Relaxed structures: Mo2Si3C5

A uniaxial stress strained Mo2Si3C5 along [0001]. Positive strain is tensile. Indices refer to the conventional cell of the ordered crystal (R3m). The atoms and the rest of the lattice relaxed, so that the only stress is the imposed one.

Mo2Si3C5 (R3m), relaxed in r2SCAN (our DFT code):
{"group": "R3m", "cell": {"a": 3.1, "c": 40.93}, "sites": [["C", "3a", 0, 0, 0.1308], ["C", "3a", 0, 0, 0.4029], ["C", "3a", 0, 0, 0.6005], ["C", "3a", 0, 0, 0.8728], ["C", "3a", 0, 0, 0.9952], ["Mo", "3a", 0, 0, 0.0471], ["Mo", "3a", 0, 0, 0.1829], ["Si", "3a", 0, 0, 0.4506], ["Si", "3a", 0, 0, 0.6477], ["Si", "3a", 0, 0, 0.9194]]}

Mo2Si3C5 (R3m), relaxed in PBEsol (our DFT code):
{"group": "R3m", "cell": {"a": 3.086, "c": 40.889}, "sites": [["C", "3a", 0, 0, 0.0046], ["C", "3a", 0, 0, 0.1272], ["C", "3a", 0, 0, 0.3995], ["C", "3a", 0, 0, 0.5971], ["C", "3a", 0, 0, 0.8689], ["Mo", "3a", 0, 0, 0.8174], ["Mo", "3a", 0, 0, 0.9532], ["Si", "3a", 0, 0, 0.0806], ["Si", "3a", 0, 0, 0.3523], ["Si", "3a", 0, 0, 0.5494]]}

Mo2Si3C5 (R3m), relaxed in vdW-DF3-opt1 (Quantum ESPRESSO):
{"group": "R3m", "cell": {"a": 3.095, "c": 41.044}, "sites": [["C", "3a", 0, 0, 0.0046], ["C", "3a", 0, 0, 0.1272], ["C", "3a", 0, 0, 0.3995], ["C", "3a", 0, 0, 0.597], ["C", "3a", 0, 0, 0.8689], ["Mo", "3a", 0, 0, 0.8173], ["Mo", "3a", 0, 0, 0.9532], ["Si", "3a", 0, 0, 0.0806], ["Si", "3a", 0, 0, 0.3523], ["Si", "3a", 0, 0, 0.5494]]}

Mo2Si3C5 (R3m), relaxed in HSE06 (our DFT code):
{"group": "R3m", "cell": {"a": 3.088, "c": 40.804}, "sites": [["C", "3a", 0, 0, 0.0046], ["C", "3a", 0, 0, 0.1275], ["C", "3a", 0, 0, 0.3996], ["C", "3a", 0, 0, 0.5973], ["C", "3a", 0, 0, 0.869], ["Mo", "3a", 0, 0, 0.8171], ["Mo", "3a", 0, 0, 0.9529], ["Si", "3a", 0, 0, 0.0805], ["Si", "3a", 0, 0, 0.3522], ["Si", "3a", 0, 0, 0.5493]]}

Mo2Si3C5 (R3m), relaxed in HISS (our DFT code):
{"group": "R3m", "cell": {"a": 3.078, "c": 40.624}, "sites": [["C", "3a", 0, 0, 0.1308], ["C", "3a", 0, 0, 0.4026], ["C", "3a", 0, 0, 0.6004], ["C", "3a", 0, 0, 0.8725], ["C", "3a", 0, 0, 0.9953], ["Mo", "3a", 0, 0, 0.0472], ["Mo", "3a", 0, 0, 0.1831], ["Si", "3a", 0, 0, 0.4508], ["Si", "3a", 0, 0, 0.6478], ["Si", "3a", 0, 0, 0.9196]]}

Mo2Si3C5 (R3m), -0.5% uniaxial strain along [0001], relaxed in r2SCAN (our DFT code):
{"group": "R3m", "cell": {"a": 3.103, "c": 40.723}, "sites": [["C", "3a", 0, 0, 0.0048], ["C", "3a", 0, 0, 0.1273], ["C", "3a", 0, 0, 0.3996], ["C", "3a", 0, 0, 0.5971], ["C", "3a", 0, 0, 0.8692], ["Mo", "3a", 0, 0, 0.817], ["Mo", "3a", 0, 0, 0.9529], ["Si", "3a", 0, 0, 0.0806], ["Si", "3a", 0, 0, 0.3522], ["Si", "3a", 0, 0, 0.5494]]}

Mo2Si3C5 (R3m), -0.5% uniaxial strain along [0001], relaxed in PBEsol (our DFT code):
{"group": "R3m", "cell": {"a": 3.089, "c": 40.688}, "sites": [["C", "3a", 0, 0, 0.0046], ["C", "3a", 0, 0, 0.1273], ["C", "3a", 0, 0, 0.3995], ["C", "3a", 0, 0, 0.5971], ["C", "3a", 0, 0, 0.8689], ["Mo", "3a", 0, 0, 0.8173], ["Mo", "3a", 0, 0, 0.9532], ["Si", "3a", 0, 0, 0.0806], ["Si", "3a", 0, 0, 0.3522], ["Si", "3a", 0, 0, 0.5494]]}

Mo2Si3C5 (R3m), -0.5% uniaxial strain along [0001], relaxed in vdW-DF3-opt1 (Quantum ESPRESSO):
{"group": "R3m", "cell": {"a": 3.098, "c": 40.837}, "sites": [["C", "3a", 0, 0, 0.131], ["C", "3a", 0, 0, 0.403], ["C", "3a", 0, 0, 0.6005], ["C", "3a", 0, 0, 0.8728], ["C", "3a", 0, 0, 0.9954], ["Mo", "3a", 0, 0, 0.0469], ["Mo", "3a", 0, 0, 0.1827], ["Si", "3a", 0, 0, 0.4506], ["Si", "3a", 0, 0, 0.6478], ["Si", "3a", 0, 0, 0.9194]]}

Mo2Si3C5 (R3m), -0.5% uniaxial strain along [0001], relaxed in HSE06 (our DFT code):
{"group": "R3m", "cell": {"a": 3.091, "c": 40.595}, "sites": [["C", "3a", 0, 0, 0.1309], ["C", "3a", 0, 0, 0.4027], ["C", "3a", 0, 0, 0.6004], ["C", "3a", 0, 0, 0.8724], ["C", "3a", 0, 0, 0.9953], ["Mo", "3a", 0, 0, 0.0471], ["Mo", "3a", 0, 0, 0.183], ["Si", "3a", 0, 0, 0.4507], ["Si", "3a", 0, 0, 0.6478], ["Si", "3a", 0, 0, 0.9195]]}

Mo2Si3C5 (R3m), -0.5% uniaxial strain along [0001], relaxed in HISS (our DFT code):
{"group": "R3m", "cell": {"a": 3.08, "c": 40.423}, "sites": [["C", "3a", 0, 0, 0.0047], ["C", "3a", 0, 0, 0.1276], ["C", "3a", 0, 0, 0.3996], ["C", "3a", 0, 0, 0.5974], ["C", "3a", 0, 0, 0.8692], ["Mo", "3a", 0, 0, 0.8169], ["Mo", "3a", 0, 0, 0.9528], ["Si", "3a", 0, 0, 0.0804], ["Si", "3a", 0, 0, 0.3522], ["Si", "3a", 0, 0, 0.5492]]}

Mo2Si3C5 (R3m), -1% uniaxial strain along [0001], relaxed in r2SCAN (our DFT code):
{"group": "R3m", "cell": {"a": 3.106, "c": 40.519}, "sites": [["C", "3a", 0, 0, 0.1307], ["C", "3a", 0, 0, 0.4029], ["C", "3a", 0, 0, 0.6004], ["C", "3a", 0, 0, 0.8727], ["C", "3a", 0, 0, 0.9952], ["Mo", "3a", 0, 0, 0.0472], ["Mo", "3a", 0, 0, 0.183], ["Si", "3a", 0, 0, 0.4507], ["Si", "3a", 0, 0, 0.6478], ["Si", "3a", 0, 0, 0.9195]]}

Mo2Si3C5 (R3m), -1% uniaxial strain along [0001], relaxed in PBEsol (our DFT code):
{"group": "R3m", "cell": {"a": 3.093, "c": 40.483}, "sites": [["C", "3a", 0, 0, 0.131], ["C", "3a", 0, 0, 0.4029], ["C", "3a", 0, 0, 0.6005], ["C", "3a", 0, 0, 0.8727], ["C", "3a", 0, 0, 0.9954], ["Mo", "3a", 0, 0, 0.0469], ["Mo", "3a", 0, 0, 0.1827], ["Si", "3a", 0, 0, 0.4506], ["Si", "3a", 0, 0, 0.6478], ["Si", "3a", 0, 0, 0.9195]]}

Mo2Si3C5 (R3m), -1% uniaxial strain along [0001], relaxed in vdW-DF3-opt1 (Quantum ESPRESSO):
{"group": "R3m", "cell": {"a": 3.102, "c": 40.632}, "sites": [["C", "3a", 0, 0, 0.1309], ["C", "3a", 0, 0, 0.403], ["C", "3a", 0, 0, 0.6005], ["C", "3a", 0, 0, 0.8727], ["C", "3a", 0, 0, 0.9954], ["Mo", "3a", 0, 0, 0.047], ["Mo", "3a", 0, 0, 0.1827], ["Si", "3a", 0, 0, 0.4506], ["Si", "3a", 0, 0, 0.6478], ["Si", "3a", 0, 0, 0.9194]]}

Mo2Si3C5 (R3m), -1% uniaxial strain along [0001], relaxed in HSE06 (our DFT code):
{"group": "R3m", "cell": {"a": 3.094, "c": 40.391}, "sites": [["C", "3a", 0, 0, 0.0047], ["C", "3a", 0, 0, 0.1276], ["C", "3a", 0, 0, 0.3996], ["C", "3a", 0, 0, 0.5973], ["C", "3a", 0, 0, 0.8692], ["Mo", "3a", 0, 0, 0.817], ["Mo", "3a", 0, 0, 0.9528], ["Si", "3a", 0, 0, 0.0804], ["Si", "3a", 0, 0, 0.3521], ["Si", "3a", 0, 0, 0.5493]]}

Mo2Si3C5 (R3m), -1% uniaxial strain along [0001], relaxed in HISS (our DFT code):
{"group": "R3m", "cell": {"a": 3.083, "c": 40.22}, "sites": [["C", "3a", 0, 0, 0.1307], ["C", "3a", 0, 0, 0.4026], ["C", "3a", 0, 0, 0.6004], ["C", "3a", 0, 0, 0.8724], ["C", "3a", 0, 0, 0.9952], ["Mo", "3a", 0, 0, 0.0473], ["Mo", "3a", 0, 0, 0.1831], ["Si", "3a", 0, 0, 0.4508], ["Si", "3a", 0, 0, 0.6479], ["Si", "3a", 0, 0, 0.9197]]}

Mo2Si3C5 (R3m), -1.5% uniaxial strain along [0001], relaxed in r2SCAN (our DFT code):
{"group": "R3m", "cell": {"a": 3.11, "c": 40.314}, "sites": [["C", "3a", 0, 0, 0.0048], ["C", "3a", 0, 0, 0.1274], ["C", "3a", 0, 0, 0.3996], ["C", "3a", 0, 0, 0.5971], ["C", "3a", 0, 0, 0.8694], ["Mo", "3a", 0, 0, 0.817], ["Mo", "3a", 0, 0, 0.9528], ["Si", "3a", 0, 0, 0.0805], ["Si", "3a", 0, 0, 0.3521], ["Si", "3a", 0, 0, 0.5493]]}

Mo2Si3C5 (R3m), -1.5% uniaxial strain along [0001], relaxed in PBEsol (our DFT code):
{"group": "R3m", "cell": {"a": 3.096, "c": 40.279}, "sites": [["C", "3a", 0, 0, 0.1309], ["C", "3a", 0, 0, 0.4029], ["C", "3a", 0, 0, 0.6005], ["C", "3a", 0, 0, 0.8726], ["C", "3a", 0, 0, 0.9954], ["Mo", "3a", 0, 0, 0.047], ["Mo", "3a", 0, 0, 0.1828], ["Si", "3a", 0, 0, 0.4507], ["Si", "3a", 0, 0, 0.6479], ["Si", "3a", 0, 0, 0.9195]]}

Mo2Si3C5 (R3m), -1.5% uniaxial strain along [0001], relaxed in vdW-DF3-opt1 (Quantum ESPRESSO):
{"group": "R3m", "cell": {"a": 3.105, "c": 40.426}, "sites": [["C", "3a", 0, 0, 0.1309], ["C", "3a", 0, 0, 0.4029], ["C", "3a", 0, 0, 0.6005], ["C", "3a", 0, 0, 0.8726], ["C", "3a", 0, 0, 0.9953], ["Mo", "3a", 0, 0, 0.047], ["Mo", "3a", 0, 0, 0.1828], ["Si", "3a", 0, 0, 0.4506], ["Si", "3a", 0, 0, 0.6479], ["Si", "3a", 0, 0, 0.9195]]}

Mo2Si3C5 (R3m), -1.5% uniaxial strain along [0001], relaxed in HSE06 (our DFT code):
{"group": "R3m", "cell": {"a": 3.097, "c": 40.187}, "sites": [["C", "3a", 0, 0, 0.0047], ["C", "3a", 0, 0, 0.1277], ["C", "3a", 0, 0, 0.3996], ["C", "3a", 0, 0, 0.5973], ["C", "3a", 0, 0, 0.8692], ["Mo", "3a", 0, 0, 0.817], ["Mo", "3a", 0, 0, 0.9527], ["Si", "3a", 0, 0, 0.0804], ["Si", "3a", 0, 0, 0.3521], ["Si", "3a", 0, 0, 0.5493]]}

Mo2Si3C5 (R3m), -1.5% uniaxial strain along [0001], relaxed in HISS (our DFT code):
{"group": "R3m", "cell": {"a": 3.086, "c": 40.017}, "sites": [["C", "3a", 0, 0, 0.1306], ["C", "3a", 0, 0, 0.4026], ["C", "3a", 0, 0, 0.6003], ["C", "3a", 0, 0, 0.8723], ["C", "3a", 0, 0, 0.9952], ["Mo", "3a", 0, 0, 0.0474], ["Mo", "3a", 0, 0, 0.1832], ["Si", "3a", 0, 0, 0.4508], ["Si", "3a", 0, 0, 0.6479], ["Si", "3a", 0, 0, 0.9197]]}

Mo2Si3C5 (R3m), -1.5% uniaxial strain along [0001], other dimensions held, relaxed in r2SCAN (our DFT code):
{"group": "R3m", "cell": {"a": 3.1, "c": 40.314}, "sites": [["C", "3a", 0, 0, 0.1306], ["C", "3a", 0, 0, 0.4029], ["C", "3a", 0, 0, 0.6004], ["C", "3a", 0, 0, 0.8727], ["C", "3a", 0, 0, 0.9952], ["Mo", "3a", 0, 0, 0.0472], ["Mo", "3a", 0, 0, 0.183], ["Si", "3a", 0, 0, 0.4507], ["Si", "3a", 0, 0, 0.6478], ["Si", "3a", 0, 0, 0.9195]]}

Mo2Si3C5 (R3m), -1.5% uniaxial strain along [0001], other dimensions held, relaxed in PBEsol (our DFT code):
{"group": "R3m", "cell": {"a": 3.086, "c": 40.279}, "sites": [["C", "3a", 0, 0, 0.0047], ["C", "3a", 0, 0, 0.1273], ["C", "3a", 0, 0, 0.3995], ["C", "3a", 0, 0, 0.5971], ["C", "3a", 0, 0, 0.8691], ["Mo", "3a", 0, 0, 0.8173], ["Mo", "3a", 0, 0, 0.9531], ["Si", "3a", 0, 0, 0.0805], ["Si", "3a", 0, 0, 0.3521], ["Si", "3a", 0, 0, 0.5494]]}

Mo2Si3C5 (R3m), -1.5% uniaxial strain along [0001], other dimensions held, relaxed in vdW-DF3-opt1 (Quantum ESPRESSO):
{"group": "R3m", "cell": {"a": 3.095, "c": 40.426}, "sites": [["C", "3a", 0, 0, 0.0047], ["C", "3a", 0, 0, 0.1273], ["C", "3a", 0, 0, 0.3995], ["C", "3a", 0, 0, 0.597], ["C", "3a", 0, 0, 0.8691], ["Mo", "3a", 0, 0, 0.8173], ["Mo", "3a", 0, 0, 0.953], ["Si", "3a", 0, 0, 0.0805], ["Si", "3a", 0, 0, 0.3522], ["Si", "3a", 0, 0, 0.5494]]}

Mo2Si3C5 (R3m), -1.5% uniaxial strain along [0001], other dimensions held, relaxed in HSE06 (our DFT code):
{"group": "R3m", "cell": {"a": 3.088, "c": 40.187}, "sites": [["C", "3a", 0, 0, 0.0047], ["C", "3a", 0, 0, 0.1276], ["C", "3a", 0, 0, 0.3996], ["C", "3a", 0, 0, 0.5973], ["C", "3a", 0, 0, 0.8692], ["Mo", "3a", 0, 0, 0.817], ["Mo", "3a", 0, 0, 0.9528], ["Si", "3a", 0, 0, 0.0804], ["Si", "3a", 0, 0, 0.3521], ["Si", "3a", 0, 0, 0.5493]]}

Mo2Si3C5 (R3m), -1.5% uniaxial strain along [0001], other dimensions held, relaxed in HISS (our DFT code):
{"group": "R3m", "cell": {"a": 3.078, "c": 40.017}, "sites": [["C", "3a", 0, 0, 0.0048], ["C", "3a", 0, 0, 0.1276], ["C", "3a", 0, 0, 0.3996], ["C", "3a", 0, 0, 0.5974], ["C", "3a", 0, 0, 0.8694], ["Mo", "3a", 0, 0, 0.8169], ["Mo", "3a", 0, 0, 0.9527], ["Si", "3a", 0, 0, 0.0803], ["Si", "3a", 0, 0, 0.3521], ["Si", "3a", 0, 0, 0.5492]]}
